Relaxed structures: Hf2Ni3Si4

Biaxial strain was applied to Hf2Ni3Si4 in the (001) plane. Positive strain is tensile. Indices refer to the conventional cell of the ordered crystal (Cmce). The atoms and the rest of the lattice relaxed, so that the only stress is the imposed one.

Hf2Ni3Si4 (Cmce), relaxed in PBE (VASP):
{"group": "Cmce", "cell": {"a": 5.191, "b": 13.68, "c": 6.879}, "sites": [["Hf", "8f", 0, 0.1041, 0.4025], ["Ni", "4a", 0, 0, 0], ["Ni", "8e", 0.25, 0.2288, 0.75], ["Si", "8e", 0.25, 0.0612, 0.75], ["Si", "8f", 0, 0.1815, 0.0231]]}

Hf2Ni3Si4 (Cmce), +1% biaxial strain in the (001) plane, relaxed in PBE (VASP):
{"group": "Cmce", "cell": {"a": 5.243, "b": 13.817, "c": 6.831}, "sites": [["Hf", "8f", 0, 0.1039, 0.4015], ["Ni", "4a", 0, 0, 0], ["Ni", "8e", 0.25, 0.2286, 0.75], ["Si", "8e", 0.25, 0.0614, 0.75], ["Si", "8f", 0, 0.1813, 0.0233]]}

Hf2Ni3Si4 (Cmce), +2% biaxial strain in the (001) plane, relaxed in PBE (VASP):
{"group": "Cmce", "cell": {"a": 5.295, "b": 13.954, "c": 6.785}, "sites": [["Hf", "8f", 0, 0.1038, 0.4005], ["Ni", "4a", 0, 0, 0], ["Ni", "8e", 0.25, 0.2284, 0.75], ["Si", "8e", 0.25, 0.0616, 0.75], ["Si", "8f", 0, 0.181, 0.0233]]}

Hf2Ni3Si4 (Cmce), +3% biaxial strain in the (001) plane, relaxed in PBE (VASP):
{"group": "Cmce", "cell": {"a": 5.347, "b": 14.091, "c": 6.741}, "sites": [["Hf", "8f", 0, 0.1036, 0.6003], ["Ni", "4a", 0, 0, 0], ["Ni", "8e", 0.25, 0.2282, 0.25], ["Si", "8e", 0.25, 0.0617, 0.25], ["Si", "8f", 0, 0.1809, 0.9766]]}

Hf2Ni3Si4 (Cmce), +3% biaxial strain in the (001) plane, other dimensions held, relaxed in PBE (VASP):
{"group": "Cmce", "cell": {"a": 5.347, "b": 14.091, "c": 6.879}, "sites": [["Hf", "8f", 0, 0.1039, 0.5993], ["Ni", "4a", 0, 0, 0], ["Ni", "8e", 0.25, 0.2278, 0.25], ["Si", "8e", 0.25, 0.0611, 0.25], ["Si", "8f", 0, 0.1817, 0.9758]]}
